Magnetic moments of Pr2MnPt4In3 (P21/m)

The starting structure is that of CePt2In2 (P21/m), with Ce replaced by Pr, and the In on one of its sites replaced by Mn.

Method
VASP relaxed the atoms and the lattice in PBE, with PBE PAW potentials (Mn_pv, In_d, Pr_3, Pt), a 520 eV cutoff, Gaussian smearing of 0.1 eV and 3×6×3 k-points along the computed cell's own vectors. The spins are collinear and spin–orbit coupling is left out, so no moment has an orbital part. An atom's moment is the part within a sphere round it, so the atoms' moments needn't add up to the cell's. In a test, such moments on V to Ni lay typically 0.2 to 0.4 μB from measured ordered moments. In a test, a search of spin orders like the one below ended with antiparallel spins for three in four known antiferromagnets, and with parallel ones for seven in eight ferromagnets.

Computing times, on virtual CPUs of a shared server
Method | k-points | Work | Runs | Total CPU time
PBE (VASP) | 3×6×3 | 1 cell of 20 atoms, relaxed | 3 | 3.9 h
A total includes any relaxation, mostly from another method's geometry, and further runs for band edges, spin states, other properties or references, whose cells and meshes can differ.

The 4f electrons of Pr are frozen in the core, as in Pr³⁺, so no computed moment includes theirs. By Hund's rules the free ion has 3.2 μB, from spin and orbit together, and a crystal's field can lower that. The PBE formation energy is against the pure elements, each relaxed by the same method, and has no fitted corrections. In a test on known compounds, such values lay typically 0.05 eV per atom from measured enthalpies, and over 0.18 in one case of ten. It doesn't show whether the crystal is stable against other compounds.

Results
Net spin moment of the 20-atom cell, without the 4f electrons of Pr: PBE gives 8.03 μB
Formation energy: PBE gives −0.684 eV/atom
Volume: PBE gives 21.07 Å³ per atom

In PBE the state given has parallel spins, and no gap or one of under 0.1 eV. Its spins started with sizes of 4 μB on Mn. The crystal was first relaxed from a start with parallel spins, and one other pattern of signs was then tried at that geometry. The first state is the one given. The other had antiparallel spins that cancel, and lay 60 meV per atom of Mn above it. An order that wasn't tried may lie lower. The relaxation kept the symmetry of the atoms and their starting spins. Any distortions of under 0.02 Å were then averaged out.

Structure
The crystal is monoclinic, P21/m (No. 11), with a = 10.201 Å, b = 4.465 Å, c = 10.255 Å, β = 115.6°. These and the sites are of the conventional cell, and the computed one has 20 atoms.

Element | Site | Position | Spin moment in PBE, without the 4f electrons of Pr (μB)
Mn | 2e | 0.5549, 1/4, 0.6412 | 3.85
In | 2e | 0.5725, 3/4, 0.1249 | −0.02
In | 2e | 0.0439, 1/4, 0.4052 | 0.00
In | 2e | 0.1155, 3/4, 0.2301 | −0.02
Pr | 2e | 0.7016, 1/4, 0.4048 | −0.02
Pr | 2e | 0.7872, 1/4, 0.0504 | −0.01
Pt | 2e | 0.3141, 1/4, 0.3806 | 0.12
Pt | 2e | 0.4170, 1/4, 0.1609 | 0.01
Pt | 2e | 0.1317, 1/4, 0.7041 | 0.00
Pt | 2e | 0.0981, 1/4, 0.0690 | −0.01